Relaxed structures: Pb3ZrTi2O9

Biaxial strain was applied to Pb3ZrTi2O9 in the (001) plane. Positive strain is tensile. The atoms and the rest of the lattice relaxed, so that the only stress is the imposed one.

Pb3ZrTi2O9 (P4mm), -0.75% biaxial strain in the (001) plane, relaxed in PBE (VASP):
{"group": "P4mm", "cell": {"a": 3.894, "c": 14.288}, "sites": [["O", "1b", 0.5, 0.5, 0.3355], ["O", "1b", 0.5, 0.5, 0.6599], ["O", "1b", 0.5, 0.5, 0.9812], ["O", "2c", 0, 0.5, 0.1511], ["O", "2c", 0, 0.5, 0.5051], ["O", "2c", 0, 0.5, 0.826], ["Pb", "1a", 0, 0, 0.0398], ["Pb", "1a", 0, 0, 0.3962], ["Pb", "1a", 0, 0, 0.7163], ["Ti", "1b", 0.5, 0.5, 0.5375], ["Ti", "1b", 0.5, 0.5, 0.8589], ["Zr", "1b", 0.5, 0.5, 0.2003]]}

Pb3ZrTi2O9 (P4mm), +1.5% biaxial strain in the (001) plane, other dimensions held, relaxed in PBE (VASP):
{"group": "P4mm", "cell": {"a": 3.983, "c": 13.995}, "sites": [["O", "1b", 0.5, 0.5, 0.3358], ["O", "1b", 0.5, 0.5, 0.6598], ["O", "1b", 0.5, 0.5, 0.9812], ["O", "2c", 0, 0.5, 0.152], ["O", "2c", 0, 0.5, 0.5052], ["O", "2c", 0, 0.5, 0.8261], ["Pb", "1a", 0, 0, 0.041], ["Pb", "1a", 0, 0, 0.3975], ["Pb", "1a", 0, 0, 0.7172], ["Ti", "1b", 0.5, 0.5, 0.5355], ["Ti", "1b", 0.5, 0.5, 0.8569], ["Zr", "1b", 0.5, 0.5, 0.1985]]}
